Relaxed structures: CoAu5

In CoAu5, every Au atom was replaced by Cu, Ag or Pt. Each began in the structure of CoAu5, and the atoms and the lattice relaxed within its symmetry.

CoPt5 (P4/mmm), spin-polarized, relaxed in OFR2 (VASP):
{"group": "P4/mmm", "cell": {"a": 2.73, "c": 11.622}, "sites": [["Co", "1a", 0, 0, 0], ["Pt", "1d", 0.5, 0.5, 0.5], ["Pt", "2g", 0, 0, 0.3271], ["Pt", "2h", 0.5, 0.5, 0.1508]]}

CoPt5 (P4/mmm), held on the lattice of CoAu5, spin-polarized, relaxed in PBEsol (VASP) (doubtful):
{"group": "P4/mmm", "cell": {"a": 2.838, "c": 11.886}, "sites": [["Co", "1a", 0, 0, 0], ["Pt", "1d", 0.5, 0.5, 0.5], ["Pt", "2g", 0, 0, 0.3285], ["Pt", "2h", 0.5, 0.5, 0.1518]]}
